Hexagonal HfNiGe from first principles

This crystal was modelled from VNiGe (Pnma) by relaxing it anew from a structure of space group P-6m2, then replacing V by Hf.

r2SCAN: meta-GGA DFT (VASP), gave the structure
PET-OMat-S: machine-learned potential, relaxed for itself
LDA: plane-wave DFT (Quantum ESPRESSO), relaxed for itself

Computing times, on virtual CPUs of a shared AMD EPYC server
Method | k-points | One run
r2SCAN (VASP) | 10×10×13 | not given
LDA (Quantum ESPRESSO) | 10×10×13 | 96 s on 2 CPUs
LAK (VASP) | 10×10×13 | not given
OFR2 (VASP) | 10×10×13 | not given
RPA@PBEsol (VASP) | n/a | not given
PET-OMat-S | n/a | under 1 s on 1 CPU
PBEsol+DMFT (w2dynamics) | 10×10×10 | not given
One run is the wall time to compute the 3-atom cell from scratch, at fixed geometry with those k-points, plus any analysis of its bands, orbitals and charges, which differs between methods. The RPA's time for a cell covers about twenty starts of its program, on the primitive cell and several k-meshes, which count as one run. DMFT's k-points and times are for primitive cells, which can have fewer atoms, and one run covers its bands and all the iterations of its loop.

A machine-learned potential finds that this structure, once disturbed, distorts and gains at least 35 meV per atom. The properties listed below are for a state with no moment on Ni. Optical values are for the mean permittivity over polarisations, from direct transitions, broadened by 0.1 eV or more, and lack excitons, local fields and phonons. They have a k-mesh of their own (20×20×26), which can leave them a few per cent off. Free electrons have Gaussian fillings of 0.2 eV here, and an assumed damping of 0.1 eV. In tests on known metals, the reflectance of orange or red light was typically 5 points off, but up to 30 in coloured ones such as copper and gold. In tests on known crystals, the index and extinction at 193 nm were typically 0.1 off, and at times 0.6. The density of states is a broadened average over interpolated bands, and can be 20% or more from the value at the Fermi level itself.

Formation energy (eV/atom): r2SCAN gives −0.691, PET-OMat-S gives −0.657
Volume per atom (Å³): r2SCAN gives 15.22, PET-OMat-S gives 15.52, LDA gives 14.60
Reflectance at 589 nm (%): r2SCAN gives 46.0
Refractive index at 589 nm: r2SCAN gives 2.97
Extinction coefficient at 193 nm: r2SCAN gives 2.24
Bulk modulus (GPa): PET-OMat-S gives 148
Density of states within 0.4 eV of E_F (states/eV per atom): r2SCAN gives 0.47, LDA gives 0.48

It has no band gap in r2SCAN, and the states at the Fermi level are mainly Ni d and Hf d. Dynamical mean-field theory (PBEsol+DMFT in w2dynamics; U = 8.5 eV and J = 0.93 eV on Ni d) describes the paramagnet at 600 K. Such results depend on U and J. The paramagnet is a Fermi liquid. It has a mass enhancement of 1.1 and no large unscreened d moment.

At 0 K, PET-OMat-S finds it unstable, with imaginary vibration in a supercell of 48 atoms (down to 130i cm⁻¹). The RPA's numerical error is about 5 meV per atom in a crystal with a clear gap and 15 in one without, or at times three times that, so it doesn't resolve smaller differences. Its formation energies count from magnetic elements whose own energies can be 0.1 to 0.2 eV per atom off. In RPA@PBEsol (VASP), at the r2SCAN geometry and so with some strain energy, this crystal's formation energy from the elements is −0.638 eV/atom.

The crystal is hexagonal (P-6m2). Its primitive cell in fractional coordinates:
a, b, c = 4.05, 4.05, 3.214 Å; α, β, γ = 90°, 90°, 120°
Hf 0 0 0
Ni 0.3333 0.6667 0.5
Ge 0.6667 0.3333 0.5